Computed properties of Sr3Al2MoO9 (P-3m1)

The starting structure is a calculated one from the Alexandria database (agm004673957).

We optimised the atoms and lattice with plane-wave r2SCAN in our DFT code, keeping the symmetry. We then ran the hybrid HSE06 (our DFT code) on the result. For comparison we relaxed it with PBEsol (our DFT code).

Computing times, on virtual CPUs of a shared AMD EPYC server
Method | k-points | One run
r2SCAN (our DFT code) | 6×6×4 | 28 s on 1 CPU
PBEsol (our DFT code) | 6×6×4 | 26 s on 1 CPU
rMS-RPBEl (VASP) | 6×6×4 | not given
r2SCAN+D3(BJ)-ATM (our DFT code) | 6×6×4 | 23 s on 1 CPU
M08-HX (VASP) | 3×3×2 | not given
HSE06 (our DFT code) | 3×3×2 | 34 s on 1 CPU
One run is the wall time to compute the 15-atom cell from scratch, at fixed geometry with those k-points, plus any analysis of its bands, orbitals and charges, which differs between methods.

The crystal is trigonal (P-3m1). Its primitive cell in extended XYZ format, in Å:
15
Lattice="5.4224 0 0 -2.7112 4.696 0 0 0 6.6705" pbc="T T T"
O 2.711 0 0
O -1.356 2.348 0
O 1.356 2.348 0
O -1.353 3.912 4.436
O 4.064 0.784 2.234
O 0 1.568 4.436
O 2.711 3.128 2.234
O 1.353 3.912 4.436
O 1.358 0.784 2.234
Al 0 3.131 5.687
Al 2.711 1.565 0.983
Sr 0 0 0
Sr 0 3.131 2.113
Sr 2.711 1.565 4.558
Mo 0 0 3.335

Property | Method and value
Band gap (eV) | r2SCAN gives 1.68, HSE06 gives 2.63, PBEsol gives 1.39
Formation energy (eV/atom) | r2SCAN gives −3.069, PBEsol gives −2.900
Volume per atom (Å³) | r2SCAN gives 11.32, PBEsol gives 11.23
Mean static permittivity | r2SCAN gives 25.4, PBEsol gives 26.3
Bulk modulus (GPa) | PBEsol gives 171
Harmonic-mean electron mass (m_e) | PBEsol gives 0.920

In r2SCAN the gap is indirect; the valence edge is mainly O p; the conduction edge is mainly Mo d and O p. M08-HX typically makes a semiconductor's gap 2.1 eV too wide. The hybrid M08-HX in the program VASP disagrees on the band gap, giving 5.56 eV.

At 0 K, r2SCAN finds no imaginary vibration at the zone centre.